Computed properties of SrV2MoO8 (C2/m)

SrV2MoO8 was derived from BaV2MoO8 (P-3m1) by replacing Ba by Sr.

How was it computed?
r2SCAN: meta-GGA DFT (VASP), gave the structure
PBEsol: plane-wave DFT (VASP), relaxed for itself
MACE-MPA-0: machine-learned potential, relaxed for itself

Computing times, on virtual CPUs of a shared Intel Xeon server
Method | k-points | One run
r2SCAN (VASP) | 5×5×4 | not given
r2SCAN (GPAW) | 5×5×4 | 13 min on 8 CPUs
PBEsol (VASP) | 5×5×4 | not given
mTASK (VASP) | 5×5×4 | not given
HSE06 (VASP) | 3×3×2 | not given
MACE-MPA-0 | n/a | under 1 s on 1 CPU
PBEsol+DMFT (w2dynamics) | 8×8×6 | not given
One run is the wall time to compute the 12-atom cell from scratch, at fixed geometry with those k-points, plus any analysis of its bands, orbitals and charges, which differs between methods. DMFT's k-points and times are for primitive cells, which can have fewer atoms, and one run covers its bands and all the iterations of its loop.

To within 0.02 Å, the relaxed crystal has the higher symmetry P-3m1. In a test of crystals so near a higher symmetry, about one in twenty had stopped over 1 meV per atom short of its minimum. r2SCAN often misses the gap of magnetic compounds like this one. The spins were started parallel, and another order may lie lower.

Where are the atoms?
data_SrV2MoO8
_symmetry_space_group_name_H-M 'C2/m'
_symmetry_Int_Tables_number 12
_cell_length_a 9.604
_cell_length_b 5.543
_cell_length_c 6.76
_cell_angle_alpha 90
_cell_angle_beta 90.03
_cell_angle_gamma 90
loop_
_atom_site_label
_atom_site_fract_x
_atom_site_fract_y
_atom_site_fract_z
O1 0.3336 0 0.007
O2 0.0806 0.2416 0.319
O3 0.161 0 0.6814
V1 0.6667 0 0.2374
Mo1 0 0 0.5
Sr1 0 0 0

What does the calculation predict?
Property | Method and value
Formation energy (eV/atom) | r2SCAN gives −2.639, PBEsol gives −2.475
Spin moment per atom (μB) | r2SCAN gives 0.17, PBEsol gives 0.14
Volume per atom (Å³) | r2SCAN gives 14.99, PBEsol gives 14.75, MACE-MPA-0 gives 15.83
Bulk modulus (GPa) | PBEsol gives 73, MACE-MPA-0 gives 71
Shear modulus (GPa) | PBEsol gives 26, MACE-MPA-0 gives 28

It has no band gap in r2SCAN. The hybrid ωB97X in the program VASP has no result, as it failed a test of convergence. Dynamical mean-field theory (PBEsol+DMFT in w2dynamics; U = 3.7 eV and J = 0.53 eV on Mo d; U = 5.8 eV and J = 0.64 eV on V d; a static U of 8 eV on O p) describes the paramagnet at 600 K. Such results depend on U and J, and some true Mott insulators stay metals. The paramagnet is a bad metal, in which d electrons of Mo scatter too strongly to form quasiparticles, so it has no mass enhancement. It has unscreened d moments of up to 1.5 μB.

What is known of its stability?
At 0 K, PBEsol finds it unstable, with imaginary vibration at the zone centre (down to 56i cm⁻¹).